ZrRhAs (P-62m)

This crystal was derived from ZrRuAs (P-62m) by replacing Ru by Rh.

How was it computed?
Structure relaxed by PBEsol in our DFT code. Also run on that structure: the hybrid HSE06 (our DFT code). Relaxed separately: the machine-learned potential PET-OMat-S and r2SCAN (our DFT code).

Computing times, on virtual CPUs of a shared AMD EPYC server
Method | k-points | One run
PBEsol (our DFT code) | 6×6×8 | 34 s on 1 CPU
r2SCAN (our DFT code) | 6×6×8 | 64 s on 1 CPU
r2SCAN-L (VASP) | 6×6×8 | not given
HSE06 (our DFT code) | 6×6×8 | 51 s on 8 CPUs
HSE03 (our DFT code) | 6×6×8 | 45 s on 8 CPUs
PET-OMat-S | n/a | under 1 s on 1 CPU
PBEsol+DMFT (w2dynamics) | 10×8×8 | not given
One run is the wall time to compute the 9-atom cell from scratch, at fixed geometry with those k-points, plus any analysis of its bands, orbitals and charges, which differs between methods. DMFT's k-points and times are for primitive cells, which can have fewer atoms, and one run covers its bands and all the iterations of its loop.

HSE06 tends to make a metal's bands too wide and its moments too large, so a GGA is often nearer to measurement. The density of states is a broadened average over interpolated bands, and can be 20% or more from the value at the Fermi level itself.

Where are the atoms?
The crystal is hexagonal (P-62m). Its primitive cell in POSCAR format:
ZrRhAs
1.0
6.6182 0 0
-3.3091 5.7316 0
0 0 3.8456
As Zr Rh
3 3 3
Direct
0 0 0
0.3333 0.6667 0.5
0.6667 0.3333 0.5
0.4106 0 0
0.5894 0.5894 0
0 0.4106 0
0.7446 0 0.5
0.2554 0.2554 0.5
0 0.7446 0.5

What does the calculation predict?
Property | PBEsol | HSE06 | PET-OMat-S | r2SCAN
Formation energy (eV/atom) | −1.073 | n/a | −0.983 | −1.109
Volume per atom (Å³) | 16.21 | n/a | 16.80 | 16.59
Bulk modulus (GPa) | 191 | n/a | 171 | n/a
Density of states at E_F (states/eV per atom) | 0.46 | 0.29 | n/a | 0.41
Shear modulus (GPa) | 80 | n/a | 69 | n/a
Debye temperature from elasticity (K) | 389 | n/a | 363 | n/a
Highest phonon at Γ (cm⁻¹) | 260 | n/a | 250 | n/a

It has no band gap in PBEsol, and the states at the Fermi level are mainly Rh d and Zr d. It has none in HSE06 or HSE03 either. Dynamical mean-field theory (PBEsol+DMFT in w2dynamics; U = 4.5 eV and J = 0.67 eV on Rh d; a static U of 2 eV on As p) describes the paramagnet at 600 K. Such results depend on U and J, and some true Mott insulators stay metals. The paramagnet is a Fermi liquid. It has a mass enhancement of 1.1 and no large unscreened d moment.

What is known of its stability?
At 0 K, PBEsol finds no imaginary vibration in a supercell of 108 atoms.